Relaxed structures: ScGa3O6

One point defect at a time was put into ScGa3O6: O vacancy (next to 1 Ga and 2 Sc); Ga vacancy (site 2 of 3). The perfect cell has 30 atoms. Its lattice was held, and the atoms relaxed.

A neutral O vacancy (next to 1 Ga and 2 Sc) in ScGa3O6 (Cm), 30-atom cell, relaxed in PBEsol (VASP):
29
Lattice="1.4656 -3.0533 -6.299 5.5654 4.58 -0.2595 5.5654 -4.58 -0.2595" pbc="T T T"
O 8.956 -4.542 -5.695
Ga 10.891 -3.115 -5.694
O 8.989 -1.441 -5.673
Ga 5.307 -4.574 -5.425
O 3.299 -3.114 -5.39
Ga 5.434 -1.546 -5.351
O 6.46 0.001 -5.377
O 6.427 -3.103 -5.248
O 6.338 -6.12 -4.949
Ga 8.207 -3.028 -4.536
Ga 8.189 -0.032 -4.491
Ga 2.703 -1.511 -4.324
O 10.171 -3.067 -3.872
O 4.611 -4.562 -3.582
O 4.599 -1.529 -3.575
O 7.795 -1.543 -3.416
O 8.046 1.537 -3.273
Ga 11.041 -1.527 -3.094
O 2.487 0.004 -3.02
Ga 4.365 -3.082 -2.336
Ga 4.355 0.032 -2.323
O 6.043 0.019 -1.593
O 6.016 -3.052 -1.507
Sc 7.4 -1.523 -1.481
Sc 7.326 1.484 -1.341
O 8.925 0.137 -1.195
Sc 1.768 0.067 -1.067
O 3.413 -1.518 -0.981
O 3.344 1.397 -0.874

A neutral Ga vacancy (site 2 of 3) in ScGa3O6 (Cm), 30-atom cell, spin-polarized, relaxed in PBEsol (VASP):
29
Lattice="1.4656 -3.0533 -6.299 5.5654 4.58 -0.2595 5.5654 -4.58 -0.2595" pbc="T T T"
O 9.026 -1.528 -5.685
O 8.919 -4.599 -5.648
Ga 10.98 -3.092 -5.616
Ga 5.455 -4.555 -5.485
O 6.526 -6.124 -5.436
O 3.504 -3.007 -5.421
Ga 5.446 -1.552 -5.447
O 6.507 -0.021 -5.28
O 6.494 -3.055 -5.168
Ga 8.273 0.049 -4.553
Ga 8.272 -3.059 -4.493
Ga 2.722 -1.548 -4.275
O 4.61 -4.835 -3.787
O 10.173 -3.064 -3.829
O 4.624 -1.328 -3.705
O 7.87 1.54 -3.445
O 8.036 -1.515 -3.284
O 2.445 0.003 -3.007
Ga 9.926 -1.511 -2.493
Ga 4.358 -0.03 -2.239
O 6.088 0.09 -1.555
O 6.091 2.981 -1.598
Sc 7.556 1.535 -1.505
O 5.931 -3.027 -1.352
Sc 7.247 -1.499 -1.387
O 8.948 -0.177 -1.148
Sc 1.648 -0.004 -1.106
O 3.4 -1.351 -0.956
O 3.498 1.536 -1.004
